Relaxed structures: Co3Al2

In Co3Al2, every Al atom was replaced by Si, Ge or Cd. Each began in the structure of Co3Al2, and the atoms and the lattice relaxed within its symmetry.

Co3Si2 (P4/mmm), spin-polarized, relaxed in r2SCAN (VASP):
{"group": "P4/mmm", "cell": {"a": 2.741, "c": 14.043}, "sites": [["Co", "1a", 0, 0, 0], ["Co", "1d", 0.5, 0.5, 0.5], ["Co", "2g", 0, 0, 0.1954], ["Co", "2g", 0, 0, 0.3884], ["Si", "2h", 0.5, 0.5, 0.0995], ["Si", "2h", 0.5, 0.5, 0.2988]]}

Co3Si2 (P4/mmm), spin-polarized, relaxed in PBEsol (VASP):
{"group": "P4/mmm", "cell": {"a": 2.666, "c": 14.631}, "sites": [["Co", "1a", 0, 0, 0], ["Co", "1d", 0.5, 0.5, 0.5], ["Co", "2g", 0, 0, 0.1997], ["Co", "2g", 0, 0, 0.3908], ["Si", "2h", 0.5, 0.5, 0.1001], ["Si", "2h", 0.5, 0.5, 0.2996]]}

Co3Ge2 (P4/mmm), spin-polarized, unstable to distortion according to a learned potential, relaxed in r2SCAN (VASP):
{"group": "P4/mmm", "cell": {"a": 2.897, "c": 14.226}, "sites": [["Co", "1a", 0, 0, 0], ["Co", "1d", 0.5, 0.5, 0.5], ["Co", "2g", 0, 0, 0.2024], ["Co", "2g", 0, 0, 0.4035], ["Ge", "2h", 0.5, 0.5, 0.1023], ["Ge", "2h", 0.5, 0.5, 0.3066]]}

Co3Ge2 (P4/mmm), spin-polarized, unstable to distortion according to a learned potential, relaxed in PBEsol (VASP):
{"group": "P4/mmm", "cell": {"a": 2.877, "c": 14.03}, "sites": [["Co", "1a", 0, 0, 0], ["Co", "1d", 0.5, 0.5, 0.5], ["Co", "2g", 0, 0, 0.2036], ["Co", "2g", 0, 0, 0.4028], ["Ge", "2h", 0.5, 0.5, 0.1032], ["Ge", "2h", 0.5, 0.5, 0.3098]]}

Co3Cd2 (P4/mmm), spin-polarized, unstable to distortion according to a learned potential, relaxed in PBEsol (VASP):
{"group": "P4/mmm", "cell": {"a": 2.796, "c": 17.635}, "sites": [["Cd", "2h", 0.5, 0.5, 0.1059], ["Cd", "2h", 0.5, 0.5, 0.3168], ["Co", "1a", 0, 0, 0], ["Co", "1d", 0.5, 0.5, 0.5], ["Co", "2g", 0, 0, 0.2117], ["Co", "2g", 0, 0, 0.4253]]}

Co3Si2 (P4/mmm), held on the lattice of Co3Al2, spin-polarized, relaxed in r2SCAN (VASP):
{"group": "P4/mmm", "cell": {"a": 2.819, "c": 14.254}, "sites": [["Co", "1a", 0, 0, 0], ["Co", "1d", 0.5, 0.5, 0.5], ["Co", "2g", 0, 0, 0.1949], ["Co", "2g", 0, 0, 0.3872], ["Si", "2h", 0.5, 0.5, 0.0995], ["Si", "2h", 0.5, 0.5, 0.2988]]}

Co3Si2 (P4/mmm), held on the lattice of Co3Al2, spin-polarized, relaxed in PBEsol (VASP):
{"group": "P4/mmm", "cell": {"a": 2.801, "c": 14.185}, "sites": [["Co", "1a", 0, 0, 0], ["Co", "1d", 0.5, 0.5, 0.5], ["Co", "2g", 0, 0, 0.196], ["Co", "2g", 0, 0, 0.3885], ["Si", "2h", 0.5, 0.5, 0.0996], ["Si", "2h", 0.5, 0.5, 0.3002]]}
